Computed properties of Mg2Zn2S3Te (R3m)

Mg2Zn2S3Te was modelled from Pb2Cd2S3Te (R3m; itself made from CdS by substitution) by replacing Cd by Hg, then replacing Pb by Mg, then replacing Hg by Zn.

We optimised the atoms and lattice with plane-wave HSE06 in VASP, keeping the symmetry. For comparison we relaxed it with r2SCAN (VASP) and the machine-learned potential PET-OMat-S.

Computing times, on virtual CPUs of a shared Intel Xeon server
Method | k-points | One run
HSE06 (VASP) | 3×3×3 | 3.2 min on 4 CPUs
r2SCAN (VASP) | 7×7×7 | 3.7 min on 4 CPUs
TASK (VASP) | 7×7×7 | 4.4 min on 2 CPUs
mBJ (VASP) | 7×7×7 | 4.2 min on 1 CPU
PET-OMat-S | n/a | under 1 s on 1 CPU
One run is the wall time to compute the 8-atom cell from scratch, at fixed geometry with those k-points, plus any analysis of its bands, orbitals and charges, which differs between methods. Semilocal runs correct the energies, forces and stresses of HSE06 (VASP) for a coarse k-mesh, and a single run's time leaves them out.

Spin-orbit coupling is left out of the properties listed below, though the crystal holds Te. The formation energy's elemental references include the S8 molecule. The HSE06 k-mesh is coarse, which can put its gap about 0.1 eV off.

The crystal is trigonal (R3m). Its primitive cell in POSCAR format:
Mg2Zn2S3Te
1.0
2.0114 3.4838 0
-2.0114 3.4838 0
0 -2.3225 13.3775
S Zn Te Mg
3 2 1 2
Direct
0.9448 0.9448 0.8345
0.4298 0.4298 0.2895
0.6873 0.6873 0.0618
0.0032 0.0032 0.0098
0.7456 0.7456 0.2369
0.1899 0.1899 0.5696
0.2587 0.2587 0.776
0.4906 0.4906 0.4718

Zn has 4 S at 2.34 to 2.43 Å.

Property | HSE06 | r2SCAN | PET-OMat-S
Band gap (eV) | 1.29 | 0.80 | n/a
Formation energy (eV/atom) | −1.034 | −1.076 | −0.904
Volume per atom (Å³) | 23.43 | 23.38 | 23.99
Bulk modulus (GPa) | n/a | n/a | 52
Harmonic-mean electron mass (m_e) | n/a | 0.212 | n/a
Harmonic-mean hole mass (m_e) | n/a | 0.43 | n/a

In HSE06 the gap is direct; the valence edge is mainly Te p; the conduction edge is mainly Zn s and S s. PBEsol in the program VASP disagrees on the band gap, giving 0.19 eV. TASK in the program VASP disagrees on the band gap, giving 1.77 eV.

At 0 K, PET-OMat-S finds no imaginary vibration in a supercell of 32 atoms.